Li3CrO3H3 (R3)

Li3CrO3H3 was built from Li3MoO3F3 (R3) by replacing F by H, then replacing Mo by Cr.

Method
Structure relaxed by PBEsol in the program VASP. Relaxed separately: the hybrid HSE06 (VASP) and the machine-learned potential MACE-MPA-0.

Computing times, on virtual CPUs of a shared Intel Xeon server
Method | k-points | One run
PBEsol (VASP) | 6×6×6 | not given
r2SCAN (Quantum ESPRESSO) | 6×6×6 | 3.9 min on 4 CPUs
TASK (VASP) | 6×6×6 | not given
DD-RSH-CAM (VASP) | 3×3×3 | not given
HSE06 (VASP) | 3×3×3 | not given
RPA@r2SCAN (VASP) | n/a | not given
MACE-MPA-0 | n/a | under 1 s on 1 CPU
PBEsol+DMFT (w2dynamics) | 8×8×8 | not given
One run is the wall time to compute the 10-atom cell from scratch, at fixed geometry with those k-points, plus any analysis of its bands, orbitals and charges, which differs between methods. One run of DD-RSH-CAM (VASP) leaves out the run for its permittivity. Semilocal runs correct the energies, forces and stresses of HSE06 (VASP) for a coarse k-mesh, and a single run's time leaves them out. The RPA's time for a cell covers about twenty starts of its program, on the primitive cell and several k-meshes, which count as one run. DMFT's k-points and times are for primitive cells, which can have fewer atoms, and one run covers its bands and all the iterations of its loop.

The properties listed below are for a state with no moment on Cr. The HSE06 k-mesh is coarse, which can put its gap about 0.05 eV off.

Structure
The crystal is trigonal (R3). Its primitive cell in POSCAR format:
Li3CrO3H3
1.0
2.5302 1.4608 4.0085
-2.5302 1.4608 4.0085
0 -2.9216 4.0085
Li O H Cr
3 3 3 1
Direct
0.9911 0.9911 0.9911
0.7954 0.7954 0.7954
0.517 0.517 0.517
0.5585 0.9292 0.1907
0.9292 0.1907 0.5585
0.1907 0.5585 0.9292
0.3937 0.156 0.5858
0.156 0.5858 0.3937
0.5858 0.3937 0.156
0.2749 0.2749 0.2749

Properties
Band gap (eV): PBEsol gives 1.60, HSE06 gives 3.13
Formation energy (eV/atom): PBEsol gives −1.156, HSE06 gives −1.006
Volume per atom (Å³): PBEsol gives 8.89, HSE06 gives 9.23, MACE-MPA-0 gives 9.94
Mean static permittivity: PBEsol gives 12.8
Bulk modulus (GPa): PBEsol gives 49

In PBEsol the gap is indirect; the valence edge is mainly O p and H s; the conduction edge is mainly Cr d. The hybrid DD-RSH-CAM in the program VASP disagrees on the band gap, giving 4.07 eV. Dynamical mean-field theory (PBEsol+DMFT in w2dynamics; U = 5.7 eV and J = 0.7 eV on Cr d; a static U of 8 eV on O p) describes the paramagnet at 600 K. Such results depend on U and J, and a gap is typically 0.6 eV off. The paramagnet is an insulator, whose states are 29% Cr d just below the gap and 60% just above. It has a gap of about 1.7 eV and no large unscreened d moment.

Stability
At 0 K, PBEsol finds no imaginary vibration at the zone centre, though MACE-MPA-0 finds it unstable, with imaginary vibration at the zone centre (down to 359i cm⁻¹). The RPA's numerical error is about 5 meV per atom in a crystal with a clear gap and 15 in one without, or at times three times that, so it doesn't resolve smaller differences. Its formation energies count from magnetic elements whose own energies can be 0.1 to 0.2 eV per atom off. In RPA@r2SCAN (VASP), at the PBEsol geometry and so with some strain energy, this crystal's formation energy from the elements is −1.119 eV/atom.